BaCu2BP (I4mm)

This crystal was derived from BaIr2BP (I4mm) by replacing Ir by Cu.

Structure relaxed by r2SCAN in our DFT code. Relaxed separately: the hybrid HSE06 (our DFT code).

Computing times, on virtual CPUs of a shared AMD EPYC server
Method | k-points | One run
r2SCAN (our DFT code) | 10×10×10 | 69 s on 1 CPU
r2SCAN+D3(BJ)-ATM (our DFT code) | 10×10×10 | 1.7 min on 1 CPU
OFR2 (VASP) | 10×10×10 | not given
HSE06 (our DFT code) | 8×8×8 | 54 s on 4 CPUs
HISS (our DFT code) | 8×8×8 | 67 s on 4 CPUs
One run is the wall time to compute the 5-atom cell from scratch, at fixed geometry with those k-points, plus any analysis of its bands, orbitals and charges, which differs between methods.

The formation energy's elemental references include orthorhombic P. The plasma energy is the unscreened one, from the bands' slopes on the Fermi surface, which was sampled on a fine grid of its own, and not on the k-mesh. It is not the plasmon's energy, which is shifted by transitions between bands. Among metals that have been measured, Drude fits to optical data mostly come within 10% of such values for simple and noble metals. They are up to about 40% lower for transition metals and their compounds, and lower still for strongly correlated ones. The mean over directions is a root mean square, and can be far from the value in any one direction: here the values in the basal plane and along c differ by a factor of up to 1.9. The resistivity is only the part that phonons cause in a perfect, ordered crystal, by the Boltzmann equation with harmonic phonons and no thermal expansion. In tests, half of 74 compounds measured 1.1 to 2 times r2SCAN's value, or 1.2 to 2.1 times PBEsol's, in part from their defects. A quarter measured more, carbides often several times as much, and a few about a third less than was computed. With a mean free path under about 3 nm a real metal's resistivity begins to saturate. That is left out, and may be why PBEsol puts titanium's and vanadium's about 25% high. Vanadium's is 60% high in r2SCAN, which makes its coupling too strong. The mean over directions is the inverse of the mean conductivity, and is near a polycrystal's value. HSE06 tends to make a metal's bands too wide and its moments too large, so a GGA is often nearer to measurement.

Property | Method and value
Formation energy (eV/atom) | r2SCAN gives −0.185, HSE06 gives −0.054
Volume per atom (Å³) | r2SCAN gives 17.75, HSE06 gives 17.82
Resistivity from phonons at 300 K (mean over directions), in μΩ cm | r2SCAN gives 60.2
Drude plasma energy (mean over directions), in eV | r2SCAN gives 4.17

It has no band gap in r2SCAN. It has none in HSE06 or HISS either. PBEsol in our DFT code disagrees on the resistivity from phonons at 300 K (mean over directions), giving 38.6 μΩ cm.

At 0 K, r2SCAN finds no imaginary vibration in a supercell of 320 atoms.

The crystal is tetragonal (I4mm). Its primitive cell in POSCAR format:
BaCu2BP
1.0
-3.8981 0 0
0 3.8981 0
1.9491 -1.9491 -5.8392
B P Ba Cu
1 1 1 2
Direct
0.321 0.321 0.642
0.6473 0.6473 0.2946
0.9963 0.9963 0.9927
0.7564 0.2564 0.5127
0.2564 0.7564 0.5127